Relaxed structures: BaMg6Al2

The amount of Au in BaMg6Al2 was varied, by putting it in place of one Mg atom (14-fold site) in cells of 72, 36 and 18 atoms. In each cell the atoms and the lattice relaxed.

BaMg6Al2 (P4/mmm), relaxed in PBEsol (our DFT code):
{"group": "P4/mmm", "cell": {"a": 4.737, "c": 9.91}, "sites": [["Al", "2h", 0.5, 0.5, 0.1339], ["Ba", "1a", 0, 0, 0], ["Mg", "1b", 0, 0, 0.5], ["Mg", "1d", 0.5, 0.5, 0.5], ["Mg", "4i", 0, 0.5, 0.2907]]}

BaMg6Al2 (P4/mmm), relaxed in LDA (VASP):
{"group": "P4/mmm", "cell": {"a": 4.683, "c": 9.813}, "sites": [["Al", "2h", 0.5, 0.5, 0.1341], ["Ba", "1a", 0, 0, 0], ["Mg", "1b", 0, 0, 0.5], ["Mg", "1d", 0.5, 0.5, 0.5], ["Mg", "4i", 0, 0.5, 0.2911]]}

BaMg6Al2 (P4/mmm), relaxed in r2SCAN-L (VASP):
{"group": "P4/mmm", "cell": {"a": 4.73, "c": 9.849}, "sites": [["Al", "2h", 0.5, 0.5, 0.1364], ["Ba", "1a", 0, 0, 0], ["Mg", "1b", 0, 0, 0.5], ["Mg", "1d", 0.5, 0.5, 0.5], ["Mg", "4i", 0, 0.5, 0.2948]]}

BaMg6Al2 (P4/mmm), relaxed in HSE06 (our DFT code):
{"group": "P4/mmm", "cell": {"a": 4.781, "c": 9.965}, "sites": [["Al", "2h", 0.5, 0.5, 0.1351], ["Ba", "1a", 0, 0, 0], ["Mg", "1b", 0, 0, 0.5], ["Mg", "1d", 0.5, 0.5, 0.5], ["Mg", "4i", 0, 0.5, 0.2906]]}

BaMg6Al2 (P4/mmm), relaxed in HSEsol (our DFT code):
{"group": "P4/mmm", "cell": {"a": 4.751, "c": 9.901}, "sites": [["Al", "2h", 0.5, 0.5, 0.1346], ["Ba", "1a", 0, 0, 0], ["Mg", "1b", 0, 0, 0.5], ["Mg", "1d", 0.5, 0.5, 0.5], ["Mg", "4i", 0, 0.5, 0.2902]]}

BaMg6Al2 (P4/mmm), relaxed in BLYP (SIESTA):
{"group": "P4/mmm", "cell": {"a": 4.784, "c": 10.401}, "sites": [["Al", "2h", 0.5, 0.5, 0.1338], ["Ba", "1a", 0, 0, 0], ["Mg", "1b", 0, 0, 0.5], ["Mg", "1d", 0.5, 0.5, 0.5], ["Mg", "4i", 0, 0.5, 0.2913]]}

Au substituting for Mg (14-fold site) in BaMg6Al2 (P4/mmm), 2.08% Au, relaxed in r2SCAN (our DFT code):
{"group": "I4/mmm", "cell": {"a": 13.612, "c": 19.396}, "sites": [["Al", "4e", 0, 0, 0.1906], ["Al", "4e", 0, 0, 0.3269], ["Al", "8g", 0, 0.5, 0.1807], ["Al", "16m", 0.2472, 0.2472, 0.1804], ["Au", "2a", 0, 0, 0], ["Ba", "16n", 0, 0.2499, 0.2518], ["Mg", "2b", 0, 0, 0.5], ["Mg", "4c", 0, 0.5, 0], ["Mg", "8h", 0.2461, 0.2461, 0], ["Mg", "8i", 0, 0.2458, 0], ["Mg", "8j", 0, 0.2538, 0.5], ["Mg", "16m", 0.1178, 0.1178, 0.1007], ["Mg", "16m", 0.1277, 0.1277, 0.4006], ["Mg", "32o", 0.1227, 0.3724, 0.1018]]}

Au substituting for Mg (14-fold site) in BaMg6Al2 (P4/mmm), 2.08% Au, relaxed in PBEsol (our DFT code):
{"group": "I4/mmm", "cell": {"a": 13.439, "c": 19.52}, "sites": [["Al", "4e", 0, 0, 0.1915], ["Al", "4e", 0, 0, 0.3252], ["Al", "8g", 0, 0.5, 0.1823], ["Al", "16m", 0.247, 0.247, 0.182], ["Au", "2a", 0, 0, 0], ["Ba", "16n", 0, 0.2499, 0.2518], ["Mg", "2b", 0, 0, 0.5], ["Mg", "4c", 0, 0.5, 0], ["Mg", "8h", 0.2466, 0.2466, 0], ["Mg", "8i", 0, 0.245, 0], ["Mg", "8j", 0, 0.2534, 0.5], ["Mg", "16m", 0.1181, 0.1181, 0.1018], ["Mg", "16m", 0.1278, 0.1278, 0.3988], ["Mg", "32o", 0.1228, 0.3725, 0.1032]]}

Au substituting for Mg (14-fold site) in BaMg6Al2 (P4/mmm), 2.08% Au, relaxed in HSE06 (our DFT code):
{"group": "I4/mmm", "cell": {"a": 13.623, "c": 19.444}, "sites": [["Al", "4e", 0, 0, 0.1912], ["Al", "4e", 0, 0, 0.3268], ["Al", "8g", 0, 0.5, 0.1811], ["Al", "16m", 0.2473, 0.2473, 0.181], ["Au", "2a", 0, 0, 0], ["Ba", "16n", 0, 0.2499, 0.2519], ["Mg", "2b", 0, 0, 0.5], ["Mg", "4c", 0, 0.5, 0], ["Mg", "8h", 0.2459, 0.2459, 0], ["Mg", "8i", 0, 0.2449, 0], ["Mg", "8j", 0, 0.254, 0.5], ["Mg", "16m", 0.1181, 0.1181, 0.1023], ["Mg", "16m", 0.1278, 0.1278, 0.3996], ["Mg", "32o", 0.1226, 0.3722, 0.103]]}

Au substituting for Mg (14-fold site) in BaMg6Al2 (P4/mmm), 2.08% Au, relaxed in HSEsol (our DFT code):
{"group": "I4/mmm", "cell": {"a": 13.543, "c": 19.285}, "sites": [["Al", "4e", 0, 0, 0.1912], ["Al", "4e", 0, 0, 0.3267], ["Al", "8g", 0, 0.5, 0.1813], ["Al", "16m", 0.2471, 0.2471, 0.1811], ["Au", "2a", 0, 0, 0], ["Ba", "16n", 0, 0.2498, 0.2518], ["Mg", "2b", 0, 0, 0.5], ["Mg", "4c", 0, 0.5, 0], ["Mg", "8h", 0.2461, 0.2461, 0], ["Mg", "8i", 0, 0.2449, 0], ["Mg", "8j", 0, 0.2538, 0.5], ["Mg", "16m", 0.1179, 0.1179, 0.1021], ["Mg", "16m", 0.1278, 0.1278, 0.3992], ["Mg", "32o", 0.1226, 0.3723, 0.1031]]}

Au substituting for Mg (14-fold site) in BaMg6Al2 (P4/mmm), 4.17% Au, relaxed in r2SCAN (our DFT code):
{"group": "I4/mmm", "cell": {"a": 9.549, "c": 19.592}, "sites": [["Al", "4e", 0, 0, 0.1772], ["Al", "4e", 0, 0, 0.3128], ["Al", "8g", 0, 0.5, 0.1803], ["Au", "2b", 0, 0, 0.5], ["Ba", "8f", 0.25, 0.25, 0.25], ["Mg", "2a", 0, 0, 0], ["Mg", "4c", 0, 0.5, 0], ["Mg", "8h", 0.2481, 0.2481, 0.5], ["Mg", "16n", 0, 0.2391, 0.4006], ["Mg", "16n", 0, 0.2521, 0.1012]]}

Au substituting for Mg (14-fold site) in BaMg6Al2 (P4/mmm), 4.17% Au, relaxed in PBEsol (our DFT code):
{"group": "I4/mmm", "cell": {"a": 9.438, "c": 19.639}, "sites": [["Al", "4e", 0, 0, 0.1885], ["Al", "4e", 0, 0, 0.3218], ["Al", "8g", 0, 0.5, 0.1818], ["Au", "2a", 0, 0, 0], ["Ba", "8f", 0.25, 0.25, 0.25], ["Mg", "2b", 0, 0, 0.5], ["Mg", "4c", 0, 0.5, 0], ["Mg", "8h", 0.2464, 0.2464, 0], ["Mg", "16n", 0, 0.2396, 0.101], ["Mg", "16n", 0, 0.2524, 0.3978]]}

Au substituting for Mg (14-fold site) in BaMg6Al2 (P4/mmm), 4.17% Au, relaxed in HSE06 (our DFT code):
{"group": "I4/mmm", "cell": {"a": 9.54, "c": 19.718}, "sites": [["Al", "4e", 0, 0, 0.1881], ["Al", "4e", 0, 0, 0.3227], ["Al", "8g", 0, 0.5, 0.181], ["Au", "2a", 0, 0, 0], ["Ba", "8f", 0.25, 0.25, 0.25], ["Mg", "2b", 0, 0, 0.5], ["Mg", "4c", 0, 0.5, 0], ["Mg", "8h", 0.2464, 0.2464, 0], ["Mg", "16n", 0, 0.2397, 0.1015], ["Mg", "16n", 0, 0.2524, 0.3978]]}

Au substituting for Mg (14-fold site) in BaMg6Al2 (P4/mmm), 4.17% Au, relaxed in HSEsol (our DFT code):
{"group": "I4/mmm", "cell": {"a": 9.477, "c": 19.581}, "sites": [["Al", "4e", 0, 0, 0.1773], ["Al", "4e", 0, 0, 0.3115], ["Al", "8g", 0, 0.5, 0.1812], ["Au", "2b", 0, 0, 0.5], ["Ba", "8f", 0.25, 0.25, 0.25], ["Mg", "2a", 0, 0, 0], ["Mg", "4c", 0, 0.5, 0], ["Mg", "8h", 0.2459, 0.2459, 0.5], ["Mg", "16n", 0, 0.2393, 0.3985], ["Mg", "16n", 0, 0.2525, 0.1023]]}

Au substituting for Mg (14-fold site) in BaMg6Al2 (P4/mmm), 8.33% Au, relaxed in r2SCAN (our DFT code):
{"group": "I4/mmm", "cell": {"a": 6.796, "c": 19.057}, "sites": [["Al", "4e", 0, 0, 0.1896], ["Al", "4e", 0, 0, 0.3296], ["Au", "2a", 0, 0, 0], ["Ba", "4d", 0, 0.5, 0.25], ["Mg", "2b", 0, 0, 0.5], ["Mg", "4c", 0, 0.5, 0], ["Mg", "16m", 0.2359, 0.2359, 0.0971]]}

Au substituting for Mg (14-fold site) in BaMg6Al2 (P4/mmm), 8.33% Au, relaxed in PBEsol (our DFT code):
{"group": "I4/mmm", "cell": {"a": 6.684, "c": 19.279}, "sites": [["Al", "4e", 0, 0, 0.1912], ["Al", "4e", 0, 0, 0.3279], ["Au", "2a", 0, 0, 0], ["Ba", "4d", 0, 0.5, 0.25], ["Mg", "2b", 0, 0, 0.5], ["Mg", "4c", 0, 0.5, 0], ["Mg", "16m", 0.2363, 0.2363, 0.0987]]}

Au substituting for Mg (14-fold site) in BaMg6Al2 (P4/mmm), 8.33% Au, relaxed in LDA (VASP):
{"group": "I4/mmm", "cell": {"a": 6.612, "c": 19.064}, "sites": [["Al", "4e", 0, 0, 0.1912], ["Al", "4e", 0, 0, 0.3284], ["Au", "2a", 0, 0, 0], ["Ba", "4d", 0, 0.5, 0.25], ["Mg", "2b", 0, 0, 0.5], ["Mg", "4c", 0, 0.5, 0], ["Mg", "16m", 0.236, 0.236, 0.0984]]}

Au substituting for Mg (14-fold site) in BaMg6Al2 (P4/mmm), 8.33% Au, relaxed in r2SCAN-L (VASP):
{"group": "I4/mmm", "cell": {"a": 6.723, "c": 19.068}, "sites": [["Al", "4e", 0, 0, 0.189], ["Al", "4e", 0, 0, 0.3285], ["Au", "2a", 0, 0, 0], ["Ba", "4d", 0, 0.5, 0.25], ["Mg", "2b", 0, 0, 0.5], ["Mg", "4c", 0, 0.5, 0], ["Mg", "16m", 0.2376, 0.2376, 0.0973]]}

Au substituting for Mg (14-fold site) in BaMg6Al2 (P4/mmm), 8.33% Au, relaxed in HSE06 (our DFT code):
{"group": "I4/mmm", "cell": {"a": 6.795, "c": 19.14}, "sites": [["Al", "4e", 0, 0, 0.1899], ["Al", "4e", 0, 0, 0.3288], ["Au", "2a", 0, 0, 0], ["Ba", "4d", 0, 0.5, 0.25], ["Mg", "2b", 0, 0, 0.5], ["Mg", "4c", 0, 0.5, 0], ["Mg", "16m", 0.2366, 0.2366, 0.0985]]}

Au substituting for Mg (14-fold site) in BaMg6Al2 (P4/mmm), 8.33% Au, relaxed in HSEsol (our DFT code):
{"group": "I4/mmm", "cell": {"a": 6.749, "c": 18.997}, "sites": [["Al", "4e", 0, 0, 0.1902], ["Al", "4e", 0, 0, 0.329], ["Au", "2a", 0, 0, 0], ["Ba", "4d", 0, 0.5, 0.25], ["Mg", "2b", 0, 0, 0.5], ["Mg", "4c", 0, 0.5, 0], ["Mg", "16m", 0.2362, 0.2362, 0.0984]]}

Au substituting for Mg (14-fold site) in BaMg6Al2 (P4/mmm), 8.33% Au, relaxed in BLYP (SIESTA):
{"group": "I4/mmm", "cell": {"a": 6.82, "c": 19.842}, "sites": [["Al", "4e", 0, 0, 0.1893], ["Al", "4e", 0, 0, 0.3277], ["Au", "2a", 0, 0, 0], ["Ba", "4d", 0, 0.5, 0.25], ["Mg", "2b", 0, 0, 0.5], ["Mg", "4c", 0, 0.5, 0], ["Mg", "16m", 0.2376, 0.2376, 0.0979]]}
